Relaxed structures: Rb2CuAuCl2Br4

Films of Rb2CuAuCl2Br4 with (100) faces were cut to different thicknesses. Each has the bulk's composition, and bare surfaces. Indices refer to the conventional cell of the ordered crystal (I4/mmm). The in-plane lattice was held at the bulk's, and all atoms relaxed.

The (100) surface of Rb2CuAuCl2Br4 (I4/mmm), 3.7 Å film, relaxed in r2SCAN:
10
Lattice="10.7041 0 0 0 7.496 0 0 0 16.5089" pbc="T T F"
Br 0 2.009 6.515
Br 0 5.487 6.515
Rb 2.311 0 8.254
Rb 8.393 0 8.254
Au 0 3.748 8.254
Cl 3.271 3.748 8.254
Cu 5.352 3.748 8.254
Cl 7.433 3.748 8.254
Br 0 2.009 9.994
Br 0 5.487 9.994

The (100) surface of Rb2CuAuCl2Br4 (I4/mmm), 3.7 Å film, relaxed in PBEsol:
10
Lattice="10.5726 0 0 0 7.4014 0 0 0 16.5089" pbc="T T F"
Br 0 1.971 6.526
Br 0 5.43 6.526
Rb 2.273 0 8.254
Rb 8.3 0 8.254
Au 0 3.701 8.254
Cl 3.219 3.701 8.254
Cu 5.286 3.701 8.254
Cl 7.354 3.701 8.254
Br 0 1.971 9.983
Br 0 5.43 9.983

The (100) surface of Rb2CuAuCl2Br4 (I4/mmm), 7.4 Å film, relaxed in r2SCAN:
20
Lattice="10.7041 0 0 0 7.496 0 0 0 20.2066" pbc="T T F"
Br 0 1.93 6.526
Br 0 5.566 6.526
Au 0 3.748 8.209
Cl 3.243 3.748 8.196
Cl 7.461 3.748 8.196
Rb 2.432 0 8.441
Rb 8.272 0 8.441
Cu 5.352 3.748 8.457
Br 0 2.037 10.045
Br 0 5.459 10.045
Br 5.352 1.711 10.162
Br 5.352 5.785 10.162
Cu 0 0 11.749
Rb 2.92 3.748 11.766
Rb 7.784 3.748 11.766
Cl 2.109 0 12.01
Au 5.352 0 11.998
Cl 8.595 0 12.01
Br 5.352 1.818 13.681
Br 5.352 5.678 13.681

The (100) surface of Rb2CuAuCl2Br4 (I4/mmm), 7.4 Å film, relaxed in PBEsol:
20
Lattice="10.5726 0 0 0 7.4014 0 0 0 20.2066" pbc="T T F"
Br 0 1.887 6.571
Br 0 5.514 6.571
Au 0 3.701 8.239
Cl 3.192 3.701 8.208
Cl 7.381 3.701 8.208
Rb 2.385 0 8.468
Rb 8.188 0 8.468
Cu 5.286 3.701 8.459
Br 5.286 1.693 10.14
Br 0 2.007 10.067
Br 0 5.394 10.067
Br 5.286 5.708 10.14
Cu 0 0 11.748
Rb 2.901 3.701 11.738
Rb 7.671 3.701 11.738
Cl 2.095 0 11.998
Au 5.286 0 11.968
Cl 8.478 0 11.998
Br 5.286 1.813 13.635
Br 5.286 5.588 13.635

The (100) surface of Rb2CuAuCl2Br4 (I4/mmm), 11.1 Å film, relaxed in r2SCAN:
30
Lattice="10.7041 0 0 0 7.496 0 0 0 23.9043" pbc="T T F"
Br 0 1.954 6.479
Br 0 5.542 6.479
Cl 3.241 3.748 8.109
Cl 7.464 3.748 8.109
Au 0 3.748 8.165
Rb 2.49 0 8.411
Rb 8.214 0 8.411
Cu 5.352 3.748 8.419
Br 0 2.029 9.971
Br 0 5.467 9.971
Br 5.352 1.768 10.155
Br 5.352 5.728 10.155
Cu 0 0 11.952
Cl 2.154 0 11.952
Au 5.352 0 11.952
Cl 8.551 0 11.952
Rb 2.737 3.748 11.952
Rb 7.967 3.748 11.952
Br 5.352 1.768 13.75
Br 5.352 5.728 13.75
Br 0 2.029 13.934
Br 0 5.467 13.934
Rb 2.49 0 15.494
Rb 8.214 0 15.494
Cu 5.352 3.748 15.485
Au 0 3.748 15.74
Cl 3.241 3.748 15.795
Cl 7.464 3.748 15.795
Br 0 1.954 17.425
Br 0 5.542 17.425

The (100) surface of Rb2CuAuCl2Br4 (I4/mmm), 11.1 Å film, relaxed in PBEsol:
30
Lattice="10.5726 0 0 0 7.4014 0 0 0 23.9043" pbc="T T F"
Br 0 1.909 6.558
Br 0 5.493 6.558
Cl 3.191 3.701 8.14
Cl 7.382 3.701 8.14
Au 0 3.701 8.228
Cu 5.286 3.701 8.44
Rb 2.446 0 8.454
Rb 8.127 0 8.454
Br 0 1.995 10.026
Br 0 5.407 10.026
Br 5.286 1.752 10.164
Br 5.286 5.65 10.164
Cu 0 0 11.952
Cl 2.14 0 11.952
Au 5.286 0 11.952
Cl 8.432 0 11.952
Rb 2.722 3.701 11.952
Rb 7.85 3.701 11.952
Br 5.286 1.752 13.74
Br 5.286 5.65 13.74
Br 0 1.995 13.878
Br 0 5.407 13.878
Rb 2.446 0 15.451
Rb 8.127 0 15.451
Cu 5.286 3.701 15.465
Au 0 3.701 15.676
Cl 3.191 3.701 15.764
Cl 7.382 3.701 15.764
Br 0 1.909 17.347
Br 0 5.493 17.347

The (100) surface of Rb2CuAuCl2Br4 (I4/mmm), 14.8 Å film, relaxed in r2SCAN:
40
Lattice="10.7041 0 0 0 7.496 0 0 0 27.602" pbc="T T F"
Br 0 1.952 6.446
Br 0 5.544 6.446
Au 0 3.748 8.134
Cl 3.247 3.748 8.089
Cl 7.457 3.748 8.089
Rb 2.46 0 8.384
Rb 8.245 0 8.384
Cu 5.352 3.748 8.399
Br 0 2.03 9.942
Br 0 5.466 9.942
Br 5.352 1.755 10.108
Br 5.352 5.741 10.108
Cu 0 0 11.933
Cl 2.162 0 11.888
Au 5.352 0 11.899
Cl 8.543 0 11.888
Rb 2.676 3.748 11.962
Rb 8.028 3.748 11.962
Br 5.352 1.781 13.671
Br 5.352 5.715 13.671
Br 0 1.967 13.931
Br 0 5.529 13.931
Rb 2.676 0 15.64
Rb 8.028 0 15.64
Au 0 3.748 15.703
Cl 3.191 3.748 15.714
Cu 5.352 3.748 15.669
Cl 7.514 3.748 15.714
Br 0 1.993 17.494
Br 0 5.503 17.494
Br 5.352 1.718 17.66
Br 5.352 5.778 17.66
Cu 0 0 19.203
Rb 2.892 3.748 19.218
Rb 7.812 3.748 19.218
Cl 2.105 0 19.513
Au 5.352 0 19.468
Cl 8.599 0 19.513
Br 5.352 1.796 21.156
Br 5.352 5.7 21.156

The (100) surface of Rb2CuAuCl2Br4 (I4/mmm), 14.8 Å film, relaxed in PBEsol:
40
Lattice="10.5726 0 0 0 7.4014 0 0 0 27.602" pbc="T T F"
Br 0 1.906 6.536
Br 0 5.495 6.536
Au 0 3.701 8.209
Cl 3.195 3.701 8.158
Cl 7.377 3.701 8.158
Rb 2.416 0 8.446
Rb 8.156 0 8.446
Cu 5.286 3.701 8.456
Br 0 1.995 10.008
Br 0 5.406 10.008
Br 5.286 1.74 10.155
Br 5.286 5.661 10.155
Cu 0 0 11.944
Cl 2.147 0 11.9
Au 5.286 0 11.937
Cl 8.426 0 11.9
Rb 2.652 3.701 11.97
Rb 7.921 3.701 11.97
Br 5.286 1.771 13.696
Br 5.286 5.631 13.696
Br 0 1.93 13.906
Br 0 5.471 13.906
Rb 2.635 0 15.632
Rb 7.938 0 15.632
Au 0 3.701 15.665
Cl 3.14 3.701 15.702
Cu 5.286 3.701 15.658
Cl 7.433 3.701 15.702
Br 0 1.961 17.447
Br 0 5.441 17.447
Br 5.286 1.705 17.594
Br 5.286 5.696 17.594
Cu 0 0 19.146
Rb 2.87 3.701 19.156
Rb 7.703 3.701 19.156
Cl 2.091 0 19.444
Au 5.286 0 19.393
Cl 8.482 0 19.444
Br 5.286 1.794 21.066
Br 5.286 5.607 21.066
